NaGaS2 (P-6m2)

NaGaS2 was built from InGaSe2 (P-6m2; itself made from InSe by substitution) by replacing Se by S, then replacing In by Na.

Structure relaxed by PBE+D3(BJ) in our DFT code.

Computing times, on virtual CPUs of a shared Intel Xeon (Granite Rapids) server
Method | k-points | One run
PBE+D3(BJ) (our DFT code) | 11×11×2 | 78 s on 1 CPU
r2SCAN+rVV10 (VASP) | 11×11×2 | not given
HSE03 (our DFT code) | 6×6×1 | 1.7 min on 2 CPUs
One run is the wall time to compute the 8-atom cell from scratch, at fixed geometry with those k-points, plus any analysis of its bands, orbitals and charges, which differs between methods.

A machine-learned potential finds that this structure, once disturbed, distorts and gains at least 470 meV per atom. The density of states is a broadened average over interpolated bands, and can be 20% or more from the value at the Fermi level itself. The formation energy's elemental references include the S8 molecule.

Property | PBE+D3(BJ)
Formation energy (eV/atom) | −0.292
Volume per atom (Å³) | 23.93
Density of states at E_F (states/eV per atom) | 0.61
Highest phonon at Γ (cm⁻¹) | 327

It has no band gap in PBE+D3(BJ), and the states at the Fermi level are mainly S p.

At 0 K, PBE+D3(BJ) finds a vibration that is very soft or unstable.

data_NaGaS2
_symmetry_space_group_name_H-M 'P-6m2'
_symmetry_Int_Tables_number 187
_cell_length_a 3.657
_cell_length_b 3.657
_cell_length_c 16.533
_cell_angle_alpha 90
_cell_angle_beta 90
_cell_angle_gamma 120
loop_
_atom_site_label
_atom_site_fract_x
_atom_site_fract_y
_atom_site_fract_z
Ga1 0 0 0.4255
S1 0.6667 0.3333 0.3634
S2 0 0 0.1926
Na1 0.6667 0.3333 0.1026